Relaxed structures from a DFT study of P on O's site in ZnO (P63mc)

They can include metastable forms, forms that only their symmetry keeps from distorting, and reference structures, such as a clean host or a free molecule. Many lattices were held, and may come from another functional.

A supercell with the defect (35 O, 1 P and 36 Zn atoms, charge -1), relaxed in r2SCAN:
72
Lattice="9.7223 0 0 4.8612 8.4198 0 0 0 10.4402" pbc="T T T"
Zn 3.208 1.851 0
Zn 6.521 1.851 0
Zn 4.864 4.679 0.028
Zn 8.141 4.66 0
Zn 11.309 4.66 0
Zn 6.485 7.528 0
Zn 9.725 7.486 0.004
Zn 12.964 7.527 -0.001
P 9.719 1.868 1.938
O 3.314 1.864 1.97
O 6.401 1.864 1.97
O 4.859 4.675 1.996
O 8.065 4.745 1.97
O 11.374 4.744 1.97
O 6.521 7.418 1.97
O 12.917 7.418 1.97
O 9.719 7.482 1.985
Zn 4.857 0.912 2.632
Zn 3.219 3.729 2.574
Zn 6.497 3.729 2.574
Zn 4.857 6.567 2.574
Zn 8.116 6.556 2.632
Zn 11.321 6.556 2.632
Zn 1.776 0.841 2.692
Zn 7.938 0.84 2.693
Zn 9.719 3.923 2.693
O 4.863 0.924 4.606
O 3.252 3.75 4.569
O 6.476 3.749 4.569
O 4.863 6.54 4.569
O 8.116 6.558 4.606
O 11.333 6.558 4.606
O 1.693 0.897 4.691
O 8.033 0.897 4.691
O 9.725 3.826 4.691
Zn 9.725 1.874 5.049
Zn 3.278 1.903 5.234
Zn 6.451 1.903 5.234
Zn 4.865 4.68 5.214
Zn 8.063 4.696 5.234
Zn 11.389 4.695 5.234
Zn 6.476 7.443 5.234
Zn 12.975 7.442 5.234
Zn 9.725 7.487 5.256
O 9.719 1.87 7.089
O 3.272 1.895 7.199
O 6.445 1.895 7.199
O 4.858 4.676 7.197
O 8.06 4.693 7.199
O 11.379 4.692 7.199
O 6.473 7.441 7.199
O 12.965 7.44 7.199
O 9.719 7.482 7.227
Zn 1.624 0.929 7.687
Zn 8.091 0.929 7.687
Zn 9.719 3.748 7.688
Zn 4.858 0.934 7.864
Zn 3.247 3.745 7.865
Zn 6.469 3.745 7.865
Zn 4.857 6.535 7.865
Zn 8.096 6.546 7.864
Zn 11.34 6.545 7.864
O 1.674 0.908 9.644
O 8.053 0.907 9.644
O 9.724 3.803 9.645
O 4.864 0.937 9.826
O 3.24 3.742 9.835
O 6.486 3.742 9.835
O 11.344 6.55 9.826
O 4.863 6.553 9.835
O 8.103 6.551 9.826
Zn 9.725 1.873 10.168

A supercell with the defect (95 O, 1 P and 96 Zn atoms, charge -1), relaxed in r2SCAN:
192
Lattice="12.9631 0 0 6.4815 11.2264 0 0 0 15.6603" pbc="T T T"
Zn 3.209 1.853 0.008
Zn 9.755 1.852 0.009
Zn 4.848 4.67 0.009
Zn 8.118 4.67 0.009
Zn 11.376 4.658 0.008
Zn 14.552 4.659 0.007
Zn 6.483 7.502 0.01
Zn 8.101 10.33 0.009
Zn 17.825 10.329 0.009
O 3.352 1.861 1.979
O 6.48 1.883 1.971
O 9.608 1.859 1.979
P 12.959 1.866 1.966
O 4.856 4.675 1.988
O 8.108 4.674 1.988
O 11.299 4.775 1.979
O 14.63 4.778 1.978
O 6.481 7.492 1.988
O 9.712 7.478 1.971
O 12.962 7.499 1.982
O 16.213 7.477 1.971
O 8.165 10.204 1.98
O 17.757 10.198 1.979
O 11.356 10.282 1.983
O 14.567 10.282 1.983
Zn 4.915 0.916 2.628
Zn 8.044 0.916 2.628
Zn 3.211 3.725 2.593
Zn 6.482 3.747 2.597
Zn 9.753 3.723 2.592
Zn 4.865 6.547 2.597
Zn 8.097 6.546 2.597
Zn 11.33 6.602 2.627
Zn 14.594 6.604 2.628
Zn 9.763 9.317 2.628
Zn 16.158 9.315 2.629
Zn 6.48 9.393 2.593
Zn 12.961 9.353 2.62
Zn 1.798 0.837 2.696
Zn 11.161 0.831 2.694
Zn 12.966 3.943 2.692
O 4.881 0.929 4.61
O 8.083 0.929 4.61
O 3.248 3.746 4.589
O 6.483 3.742 4.586
O 9.717 3.746 4.589
O 4.861 6.55 4.586
O 8.104 6.55 4.585
O 11.34 6.568 4.609
O 14.588 6.568 4.61
O 6.482 9.35 4.59
O 9.739 9.343 4.61
O 16.188 9.342 4.61
O 12.963 9.355 4.602
O 1.693 0.896 4.697
O 11.271 0.894 4.696
O 12.965 3.823 4.693
Zn 12.963 1.87 5.083
Zn 3.277 1.89 5.246
Zn 6.482 1.884 5.235
Zn 9.688 1.889 5.245
Zn 4.868 4.682 5.205
Zn 8.098 4.682 5.205
Zn 11.312 4.698 5.244
Zn 14.617 4.698 5.245
Zn 6.483 7.479 5.205
Zn 9.713 7.479 5.234
Zn 12.964 7.488 5.234
Zn 16.215 7.478 5.235
Zn 8.105 10.253 5.245
Zn 11.346 10.29 5.234
Zn 14.581 10.29 5.234
Zn 17.823 10.252 5.246
O 12.962 1.87 7.132
O 3.26 1.879 7.226
O 6.481 1.877 7.213
O 9.701 1.879 7.226
O 4.871 4.683 7.19
O 8.091 4.683 7.19
O 11.326 4.689 7.225
O 14.6 4.689 7.226
O 6.481 7.472 7.19
O 9.716 7.481 7.212
O 12.963 7.489 7.213
O 16.209 7.48 7.213
O 8.104 10.269 7.226
O 11.347 10.288 7.213
O 14.578 10.288 7.214
O 17.821 10.268 7.227
Zn 1.61 0.941 7.77
Zn 4.869 0.93 7.839
Zn 8.092 0.93 7.839
Zn 11.351 0.94 7.77
Zn 6.481 3.747 7.837
Zn 12.963 3.729 7.77
Zn 3.257 3.751 7.828
Zn 9.705 3.751 7.827
Zn 4.865 6.546 7.837
Zn 8.097 6.546 7.836
Zn 11.342 6.557 7.838
Zn 14.583 6.557 7.838
Zn 6.481 9.335 7.828
Zn 9.73 9.349 7.839
Zn 16.194 9.349 7.839
Zn 12.962 9.355 7.848
O 1.626 0.933 9.767
O 4.874 0.93 9.814
O 8.09 0.929 9.814
O 11.338 0.933 9.767
O 6.482 3.746 9.816
O 12.964 3.749 9.768
O 3.256 3.752 9.801
O 9.708 3.752 9.801
O 4.864 6.549 9.816
O 8.1 6.549 9.816
O 11.343 6.563 9.813
O 14.584 6.563 9.813
O 6.482 9.339 9.801
O 9.735 9.349 9.813
O 16.192 9.349 9.814
O 12.963 9.356 9.824
Zn 3.245 1.874 10.397
Zn 9.719 1.875 10.397
Zn 12.963 1.871 10.371
Zn 11.339 4.681 10.396
Zn 14.588 4.68 10.397
Zn 8.103 10.288 10.397
Zn 17.825 10.287 10.397
Zn 6.482 1.876 10.453
Zn 4.865 4.681 10.458
Zn 8.1 4.681 10.458
Zn 6.482 7.482 10.458
Zn 9.72 7.483 10.453
Zn 12.964 7.486 10.454
Zn 16.207 7.483 10.453
Zn 11.345 10.291 10.454
Zn 14.583 10.291 10.454
O 3.261 1.885 12.37
O 6.481 1.874 12.428
O 9.699 1.885 12.369
O 12.961 1.869 12.352
O 4.862 4.678 12.433
O 8.1 4.678 12.432
O 11.317 4.689 12.369
O 14.606 4.688 12.369
O 6.481 7.482 12.432
O 9.719 7.483 12.427
O 12.962 7.483 12.428
O 16.206 7.482 12.428
O 8.099 10.264 12.37
O 11.341 10.291 12.428
O 14.583 10.29 12.429
O 17.824 10.263 12.369
Zn 1.639 0.923 12.938
Zn 11.32 0.922 12.937
Zn 12.961 3.764 12.934
Zn 4.853 0.94 13.054
Zn 8.107 0.94 13.054
Zn 3.232 3.737 13.053
Zn 6.481 3.742 13.066
Zn 9.729 3.736 13.054
Zn 4.861 6.548 13.066
Zn 8.101 6.548 13.066
Zn 11.34 6.539 13.054
Zn 14.584 6.539 13.054
Zn 6.48 9.364 13.053
Zn 9.713 9.358 13.054
Zn 12.962 9.354 13.062
Zn 16.21 9.357 13.054
O 1.673 0.907 14.885
O 11.29 0.905 14.884
O 12.964 3.804 14.882
O 4.86 0.937 15.026
O 8.103 0.937 15.026
O 3.229 3.735 15.031
O 6.482 3.748 15.041
O 9.736 3.734 15.031
O 4.866 6.547 15.042
O 8.098 6.547 15.041
O 11.342 6.547 15.026
O 14.585 6.548 15.026
O 6.481 9.371 15.031
O 9.72 9.356 15.027
O 12.963 9.355 15.039
O 16.205 9.356 15.027
Zn 12.963 1.874 15.414
Zn 6.482 1.869 15.655
Zn 9.725 7.486 15.655
Zn 12.963 7.477 15.657
Zn 16.203 7.486 15.655
Zn 11.337 10.295 15.657
Zn 14.59 10.295 15.657

A supercell with the defect (35 O, 1 P and 36 Zn atoms, charge -1), relaxed in HSE06 with r2SCAN's correction to the forces for the k-mesh:
72
Lattice="9.7644 0 0 4.8822 8.4562 0 0 0 10.4873" pbc="T T T"
Zn 3.224 1.861 -0.001
Zn 6.545 1.862 -0.001
Zn 4.884 4.699 0.027
Zn 8.172 4.681 0
Zn 11.36 4.68 0
Zn 9.767 7.519 0.004
Zn 6.512 7.556 -0.001
Zn 13.021 7.556 -0.001
P 9.762 1.878 1.948
O 3.329 1.873 1.979
O 6.431 1.873 1.98
O 4.88 4.696 2.004
O 8.1 4.766 1.98
O 11.424 4.765 1.981
O 6.55 7.45 1.98
O 9.763 7.515 1.996
O 12.975 7.451 1.98
Zn 4.879 0.92 2.638
Zn 3.233 3.745 2.589
Zn 6.525 3.746 2.589
Zn 4.879 6.596 2.588
Zn 8.15 6.584 2.639
Zn 11.374 6.584 2.638
Zn 1.784 0.844 2.703
Zn 7.974 0.845 2.704
Zn 9.76 3.94 2.705
O 4.884 0.928 4.624
O 3.264 3.764 4.595
O 6.503 3.764 4.595
O 4.884 6.569 4.594
O 8.149 6.585 4.624
O 11.382 6.586 4.624
O 1.698 0.902 4.711
O 8.071 0.902 4.712
O 9.766 3.841 4.714
Zn 9.768 1.884 5.082
Zn 4.884 4.7 5.235
Zn 3.289 1.907 5.256
Zn 6.48 1.907 5.256
Zn 8.1 4.716 5.257
Zn 11.433 4.716 5.257
Zn 6.505 7.478 5.255
Zn 9.766 7.519 5.274
Zn 13.028 7.478 5.256
O 9.762 1.878 7.134
O 3.285 1.901 7.23
O 6.475 1.902 7.231
O 4.88 4.696 7.23
O 8.097 4.713 7.232
O 11.426 4.713 7.231
O 6.503 7.474 7.23
O 13.021 7.474 7.23
O 9.762 7.515 7.256
Zn 1.633 0.932 7.731
Zn 8.125 0.932 7.731
Zn 9.761 3.766 7.733
Zn 4.879 0.938 7.897
Zn 3.26 3.76 7.895
Zn 6.498 3.761 7.895
Zn 4.879 6.565 7.894
Zn 8.133 6.575 7.897
Zn 11.39 6.575 7.897
O 1.683 0.909 9.694
O 8.086 0.91 9.695
O 9.765 3.82 9.697
O 4.884 0.94 9.868
O 3.254 3.758 9.875
O 6.513 3.759 9.875
O 4.883 6.58 9.874
O 8.14 6.579 9.868
O 11.392 6.578 9.868
Zn 9.767 1.879 10.213

A supercell with the defect (35 O, 1 P and 36 Zn atoms, charge -1), relaxed in PBEsol with r2SCAN's correction to the forces for the k-mesh:
72
Lattice="9.708 0 0 4.854 8.4074 0 0 0 10.449" pbc="T T T"
Zn 3.204 1.851 0.002
Zn 6.511 1.851 0.003
Zn 4.857 4.674 0.029
Zn 8.128 4.655 0.001
Zn 11.294 4.653 0.001
Zn 6.474 7.518 0.002
Zn 9.711 7.476 0.004
Zn 12.947 7.517 0.002
P 9.703 1.863 1.934
O 3.307 1.863 1.969
O 6.393 1.862 1.97
O 4.852 4.669 1.996
O 8.055 4.732 1.969
O 11.358 4.734 1.969
O 6.508 7.41 1.97
O 12.899 7.406 1.969
O 9.703 7.47 1.984
Zn 4.848 0.909 2.635
Zn 3.216 3.723 2.58
Zn 6.487 3.722 2.579
Zn 8.102 6.545 2.634
Zn 11.302 6.545 2.635
Zn 4.849 6.557 2.579
Zn 1.774 0.841 2.7
Zn 7.925 0.837 2.696
Zn 9.707 3.916 2.696
O 4.857 0.922 4.606
O 3.248 3.744 4.572
O 6.466 3.744 4.571
O 4.857 6.531 4.572
O 8.104 6.548 4.606
O 11.316 6.548 4.606
O 1.69 0.897 4.693
O 8.025 0.897 4.691
O 9.711 3.817 4.689
Zn 9.712 1.871 5.061
Zn 3.275 1.901 5.241
Zn 6.442 1.9 5.239
Zn 4.858 4.674 5.222
Zn 8.052 4.688 5.238
Zn 11.372 4.688 5.239
Zn 6.467 7.432 5.239
Zn 12.956 7.432 5.239
Zn 9.711 7.476 5.262
O 9.704 1.866 7.096
O 3.266 1.89 7.205
O 6.435 1.891 7.203
O 4.851 4.668 7.202
O 8.048 4.686 7.202
O 11.361 4.684 7.203
O 6.463 7.43 7.204
O 12.945 7.429 7.203
O 9.705 7.471 7.231
Zn 1.621 0.927 7.7
Zn 8.077 0.926 7.699
Zn 9.704 3.743 7.698
Zn 4.851 0.931 7.873
Zn 3.241 3.738 7.873
Zn 6.459 3.739 7.872
Zn 4.849 6.525 7.873
Zn 8.085 6.536 7.873
Zn 11.322 6.535 7.873
O 1.67 0.909 9.657
O 8.042 0.907 9.656
O 9.709 3.8 9.654
O 4.857 0.938 9.834
O 3.236 3.738 9.841
O 6.477 3.737 9.84
O 4.856 6.544 9.84
O 8.09 6.542 9.833
O 11.329 6.541 9.833
Zn 9.711 1.875 10.175
